Monoclinic Cu2Al2SeTe3 from first principles

The starting structure is a calculated one from the Open Quantum Materials Database.

Method
Structure relaxed by r2SCAN in the program VASP. Also run on that structure: the hybrid HSE06 (VASP). Relaxed separately: PBEsol (VASP).

Computing times, on virtual CPUs of a shared Intel Xeon server
Method | k-points | One run
r2SCAN (VASP) | 7×7×7 | not given
r2SCAN (GPAW) | 7×7×7 | 8.7 min on 8 CPUs
PBEsol (VASP) | 7×7×7 | not given
MS2 (VASP) | 7×7×7 | not given
HSE06 (VASP) | 6×6×6 | not given
One run is the wall time to compute the 8-atom cell from scratch, at fixed geometry with those k-points, plus any analysis of its bands, orbitals and charges, which differs between methods. HSE06 (VASP) takes its exact exchange from every second k-point along each axis.

Spin-orbit coupling is left out of the properties listed below, though the crystal holds Te.

Structure
The crystal is monoclinic (C2). Its primitive cell in extended XYZ format, in Å:
8
Lattice="6.5624 -2.9651 0.009 6.5624 2.9651 0.009 -2.6444 0 5.3133" pbc="T T T"
Al 7.129 -0.15 2.046
Al 3.352 -0.15 3.285
Cu -0.7 0.004 4.563
Cu 11.18 0.004 0.768
Se 5.24 -1.556 2.666
Te 6.562 1.431 0.009
Te 7.834 1.405 4.042
Te 2.646 1.405 1.289

Al has 1 Se at 2.43 and 3 Te at 2.62 to 2.64 Å; Cu has 1 Se at 2.45 and 3 Te at 2.57 to 2.59 Å.

Properties
Band gap (eV): r2SCAN gives 1.43, HSE06 gives 2.03, PBEsol gives 0.94
Formation energy (eV/atom): r2SCAN gives −0.499, PBEsol gives −0.360
Volume per atom (Å³): r2SCAN gives 25.86, PBEsol gives 25.43
Harmonic-mean electron mass (m_e): r2SCAN gives 0.168, PBEsol gives 0.116
Harmonic-mean hole mass (m_e): r2SCAN gives 0.33, PBEsol gives 0.24

In r2SCAN the gap is direct; the valence edge is mainly Cu d and Te p. Hartree-Fock in the program VASP has no result, as it failed a test of convergence.

Stability
At 0 K, the machine-learned potential SevenNet-0 finds no imaginary vibration in a supercell of 64 atoms.